Triclinic VMoNi10 from first principles

This crystal was derived from VNi5 (C2/m) by replacing 50% of the V by Mo in an ordered pattern.

How was it computed?
The geometry is from r2SCAN (our DFT code, 500 eV cutoff) under symmetry constraints. Values from the hybrid HSE06 (our DFT code) and PBEsol (our DFT code) follow a separate relaxation.

Computing times, on virtual CPUs of a shared AMD EPYC server
Method | k-points | One run
r2SCAN (our DFT code) | 7×6×5 | 2.5 min on 1 CPU
PBEsol (our DFT code) | 7×6×5 | 88 s on 1 CPU
MS1 (VASP) | 7×6×5 | not given
MS2 (VASP) | 7×6×5 | not given
HSE06 (our DFT code) | 7×6×5 | 81 s on 8 CPUs
HISS (our DFT code) | 7×6×5 | 74 s on 8 CPUs
One run is the wall time to compute the 12-atom cell from scratch, at fixed geometry with those k-points, plus any analysis of its bands, orbitals and charges, which differs between methods.

The properties listed below are for a state with no moment on Ni. HSE06 tends to make a metal's bands too wide and its moments too large, so a GGA is often nearer to measurement. The density of states is a broadened average over interpolated bands, and can be 20% or more from the value at the Fermi level itself.

Where are the atoms?
The crystal is triclinic (P-1). Its primitive cell in POSCAR format:
VMoNi10
1.0
-3.9778 -1.7432 0.0136
-2.346 1.7424 -4.7265
1.6321 -3.4879 -4.7416
Mo V Ni
1 1 10
Direct
0 0 0
0.5 0.5 0.5
0.2493 0.7506 0.7486
0.7507 0.2494 0.2514
0.5839 0.7441 0.0847
0.0812 0.2502 0.5802
0.4161 0.2559 0.9153
0.9188 0.7498 0.4198
0.8273 0.5021 0.8314
0.3333 0.9944 0.3367
0.1727 0.4979 0.1686
0.6667 0.0056 0.6633

What does the calculation predict?
Property | r2SCAN | HSE06 | PBEsol
Formation energy (eV/atom) | −0.065 | 0.071 | −0.129
Volume per atom (Å³) | 10.95 | 10.89 | 10.86
Bulk modulus (GPa) | n/a | n/a | 243
Density of states within 0.4 eV of E_F (states/eV per atom) | 1.02 | 0.58 | 1.06
Shear modulus (GPa) | n/a | n/a | 104
Debye temperature from elasticity (K) | n/a | n/a | 503

It has no band gap in r2SCAN, and the states at the Fermi level are mainly Ni d. It has none in HSE06 or HISS either.

What is known of its stability?
At 0 K, r2SCAN finds no imaginary vibration at the zone centre.